Relaxed structures: EuCl2

Films of EuCl2 with (010) faces were cut to different thicknesses. Each has the bulk's composition, and bare surfaces. The in-plane lattice was held at the bulk's, and all atoms relaxed.

EuCl2 (Pnma), spin-polarized, relaxed in PBEsol:
{"group": "Pnma", "cell": {"a": 7.362, "b": 4.401, "c": 8.831}, "sites": [["Cl", "4c", 0.0228, 0.25, 0.1647], ["Cl", "4c", 0.1427, 0.25, 0.5728], ["Eu", "4c", 0.248, 0.25, 0.8843]]}

EuCl2 (Pnma), spin-polarized, relaxed in r2SCAN:
{"group": "Pnma", "cell": {"a": 7.504, "b": 4.495, "c": 8.961}, "sites": [["Cl", "4c", 0.022, 0.25, 0.1645], ["Cl", "4c", 0.1426, 0.25, 0.5733], ["Eu", "4c", 0.248, 0.25, 0.8859]]}

The (010) surface of EuCl2 (Pnma), 4.4 Å film, spin-polarized, relaxed in PBEsol:
12
Lattice="8.8307 0 0 0 7.3618 0 0 0 15.2005" pbc="T T F"
Cl 1.104 0.641 6.223
Cl 5.519 0.641 6.223
Cl 3.312 4.322 6.223
Cl 7.727 4.322 6.223
Eu 3.312 1.84 7.6
Eu 7.727 1.84 7.6
Eu 1.104 5.521 7.6
Eu 5.519 5.521 7.6
Cl 1.104 3.04 8.977
Cl 5.519 3.04 8.977
Cl 3.311 6.721 8.977
Cl 7.727 6.721 8.977

The (010) surface of EuCl2 (Pnma), 4.4 Å film, spin-polarized, relaxed in r2SCAN:
12
Lattice="8.9622 0 0 0 7.5032 0 0 0 15.2005" pbc="T T F"
Cl 1.12 0.649 6.212
Cl 5.601 0.649 6.212
Cl 3.361 4.401 6.212
Cl 7.842 4.401 6.212
Eu 3.361 1.876 7.6
Eu 7.842 1.876 7.6
Eu 1.12 5.627 7.6
Eu 5.601 5.627 7.6
Cl 1.12 3.102 8.989
Cl 5.601 3.102 8.989
Cl 3.361 6.854 8.989
Cl 7.842 6.854 8.989

The (010) surface of EuCl2 (Pnma), 6.6 Å film, spin-polarized, relaxed in PBEsol:
18
Lattice="8.8307 0 0 0 7.3618 0 0 0 17.401" pbc="T T F"
Cl 5.738 0.421 5.401
Cl 7.508 4.102 5.401
Eu 7.722 1.74 6.716
Eu 5.524 5.421 6.716
Cl 1.453 0.605 6.766
Cl 2.963 4.286 6.766
Eu 2.927 2.193 8.7
Cl 5.784 3.055 8.7
Cl 0.254 3.305 8.7
Eu 1.488 5.874 8.7
Cl 7.462 6.736 8.7
Cl 4.161 6.986 8.7
Cl 1.453 0.605 10.635
Cl 2.963 4.286 10.635
Eu 7.722 1.74 10.685
Eu 5.524 5.421 10.685
Cl 5.738 0.421 12
Cl 7.508 4.102 12

The (010) surface of EuCl2 (Pnma), 6.6 Å film, spin-polarized, relaxed in r2SCAN:
18
Lattice="8.9622 0 0 0 7.5032 0 0 0 17.401" pbc="T T F"
Cl 5.785 0.477 5.386
Cl 7.658 4.229 5.386
Cl 1.475 0.586 6.74
Eu 7.859 1.789 6.652
Cl 3.006 4.338 6.74
Eu 5.584 5.54 6.652
Eu 2.998 2.201 8.7
Cl 5.876 3.129 8.7
Cl 0.272 3.324 8.7
Eu 1.483 5.952 8.7
Cl 7.567 6.881 8.7
Cl 4.209 7.075 8.7
Cl 1.475 0.586 10.661
Eu 7.859 1.789 10.749
Cl 3.006 4.338 10.661
Eu 5.584 5.54 10.749
Cl 5.785 0.477 12.015
Cl 7.658 4.229 12.015

The (010) surface of EuCl2 (Pnma), 8.8 Å film, spin-polarized, relaxed in PBEsol:
24
Lattice="8.8307 0 0 0 7.3618 0 0 0 19.6015" pbc="T T F"
Cl 1.102 0.041 4.96
Cl 5.521 0.038 4.963
Cl 3.314 3.722 4.96
Cl 7.725 3.719 4.963
Eu 3.311 1.239 6.335
Eu 7.727 1.239 6.343
Eu 1.104 4.92 6.335
Eu 5.519 4.92 6.343
Cl 1.106 2.44 7.715
Cl 5.517 2.437 7.718
Cl 3.309 6.121 7.715
Cl 7.729 6.118 7.718
Cl 1.102 1.244 11.883
Cl 5.521 1.241 11.886
Cl 3.314 4.924 11.883
Cl 7.725 4.922 11.886
Eu 3.311 2.442 13.259
Eu 7.727 2.442 13.266
Eu 1.104 6.123 13.259
Eu 5.519 6.123 13.266
Cl 1.106 3.643 14.638
Cl 5.517 3.64 14.641
Cl 3.309 7.324 14.638
Cl 7.729 7.321 14.641

The (010) surface of EuCl2 (Pnma), 8.8 Å film, spin-polarized, relaxed in r2SCAN:
24
Lattice="8.9622 0 0 0 7.5032 0 0 0 19.6015" pbc="T T F"
Cl 1.12 0.042 4.971
Cl 5.602 0.042 4.972
Cl 3.361 3.794 4.971
Cl 7.841 3.793 4.972
Eu 3.361 1.269 6.362
Eu 7.842 1.269 6.363
Eu 1.12 5.021 6.362
Eu 5.601 5.021 6.363
Cl 1.121 2.498 7.754
Cl 5.601 2.497 7.754
Cl 3.36 6.249 7.754
Cl 7.842 6.249 7.754
Cl 1.12 1.255 11.847
Cl 5.602 1.254 11.848
Cl 3.361 5.006 11.847
Cl 7.841 5.006 11.848
Eu 3.361 2.483 13.238
Eu 7.842 2.483 13.24
Eu 1.12 6.234 13.238
Eu 5.601 6.234 13.24
Cl 1.121 3.71 14.63
Cl 5.601 3.71 14.63
Cl 3.36 7.462 14.63
Cl 7.842 7.461 14.63
